Monoclinic TlCrV2O8 from first principles

The starting structure is that of TlV3O8 (P21/m), with the V on one of its sites replaced by Cr.

Method
VASP relaxed the atoms and the lattice in PBE+U, with PBE PAW potentials (O, V_pv, Cr_pv, Tl_d), a 520 eV cutoff, Gaussian smearing of 0.05 eV, U = 3.25 eV on V d, U = 3.7 eV on Cr d and 5×3×3 k-points along the computed cell's own vectors. r2SCAN was run once at that geometry, with no U, from the same starting spins. Its potential for Cr has the 3p shell in the core. The spins are collinear and spin–orbit coupling is left out, so no moment has an orbital part. An atom's moment is the part within a sphere round it, so the atoms' moments needn't add up to the cell's. In a test, such moments on V to Ni lay typically 0.2 to 0.4 μB from measured ordered moments. In a test, a search of spin orders like the one below ended with antiparallel spins for three in four known antiferromagnets, and with parallel ones for seven in eight ferromagnets.

Computing times, on virtual CPUs of a shared Intel Xeon server
Method | k-points | Work | Runs | Total CPU time
PBE+U (VASP) | 5×3×3 | 1 cell of 24 atoms, relaxed | 6 | 3.7 h
r2SCAN (VASP) | 5×3×3 | 1 cell of 24 atoms, fixed geometry | 1 | 80 min
A total includes any relaxation, mostly from another method's geometry, and further runs for band edges, spin states, other properties or references, whose cells and meshes can differ.

The PBE+U formation energy is against the pure elements, each relaxed by the same method but with no U on V or Cr. It includes the fitted corrections of Wang et al. (2021) that the Materials Project uses: −0.687 eV for each O, −1.700 eV for each V and −1.999 eV for each Cr. In a test on known compounds, such values lay typically 0.05 eV per atom from measured enthalpies, and over 0.18 in one case of ten. It doesn't show whether the crystal is stable against other compounds.

Structure
The crystal is monoclinic, P21/m (No. 11), with a = 5.089 Å, b = 8.813 Å, c = 8.253 Å, β = 101.4°. These and the sites are of the conventional cell, and the computed one has 24 atoms.

Element | Site | Position | Spin moment in PBE+U (μB) | Spin moment in r2SCAN (μB)
O | 4f | 0.8650, 0.1069, 0.2946 | −0.02 | −0.01
O | 4f | 0.3953, 0.5496, 0.1708 | 0.00 | 0.00
O | 2e | 0.0537, 3/4, 0.4038 | −0.20 | −0.22
O | 4f | 0.3321, 0.0896, 0.4993 | 0.00 | 0.02
O | 2e | 0.3815, 1/4, 0.2629 | 0.00 | 0.00
V | 4f | 0.5391, 0.0569, 0.3264 | 0.02 | 0.02
Cr | 2e | 0.0729, 1/4, 0.4358 | 1.20 | 1.14
Tl | 2e | 0.0038, 1/4, 0.9628 | 0.00 | 0.00

Results
Net spin moment of the 24-atom cell: PBE+U gives 2.00 μB, r2SCAN gives 2.00 μB
Formation energy: PBE+U gives −2.014 eV/atom
Volume: PBE+U gives 15.12 Å³ per atom

In PBE+U the state given has parallel spins, and a gap at the computed k-points. Its spins started with sizes of 3 μB on V and 4 μB on Cr. The crystal was first relaxed from a start with parallel spins, and one other pattern of signs was then tried at that geometry. The first state is the one given. The other had antiparallel spins that cancel, and lay within 1 meV per atom of Cr of it, above or below. So small a difference leaves the true order open. The relaxation kept the symmetry of the atoms and their starting spins. Any distortions of under 0.02 Å were then averaged out.